Relaxed structures: HfTiN2

The amount of P in HfTiN2 was varied, by putting it in place of one N atom (next to 2 Hf and 4 Ti) in cells of 32, 16 and 8 atoms. In each cell the atoms and the lattice relaxed.

P substituting for N (next to 2 Hf and 4 Ti) in HfTiN2 (P4/mmm), 6.25% P, relaxed in PBEsol (Quantum ESPRESSO):
{"group": "I4/mmm", "cell": {"a": 8.824, "c": 8.892}, "sites": [["Hf", "4d", 0, 0.5, 0.25], ["Hf", "4e", 0, 0, 0.2684], ["Hf", "8f", 0.25, 0.25, 0.25], ["N", "2b", 0, 0, 0.5], ["N", "4c", 0, 0.5, 0], ["N", "8h", 0.248, 0.248, 0.5], ["N", "16n", 0, 0.2512, 0.2527], ["P", "2a", 0, 0, 0], ["Ti", "8i", 0, 0.2683, 0], ["Ti", "8j", 0, 0.2539, 0.5]]}

P substituting for N (next to 2 Hf and 4 Ti) in HfTiN2 (P4/mmm), 12.5% P, relaxed in PBEsol (Quantum ESPRESSO):
{"group": "I4/mmm", "cell": {"a": 6.287, "c": 9.06}, "sites": [["Hf", "4d", 0, 0.5, 0.25], ["Hf", "4e", 0, 0, 0.2329], ["N", "2a", 0, 0, 0], ["N", "4c", 0, 0.5, 0], ["N", "8f", 0.25, 0.25, 0.25], ["P", "2b", 0, 0, 0.5], ["Ti", "8h", 0.2295, 0.2295, 0]]}

P substituting for N (next to 2 Hf and 4 Ti) in HfTiN2 (P4/mmm), 25% P, relaxed in PBEsol (Quantum ESPRESSO):
8
Lattice="-3.2143 3.2143 0 -3.2143 -3.2143 0 3.2143 0 4.6053" pbc="T T T"
P -1.607 -1.607 0
Ti -3.214 0 0
Ti 0 0 0
N -1.607 1.607 0
Hf -1.607 1.607 2.137
N -3.214 0 2.303
N 0 0 2.303
Hf -1.607 -1.607 2.469
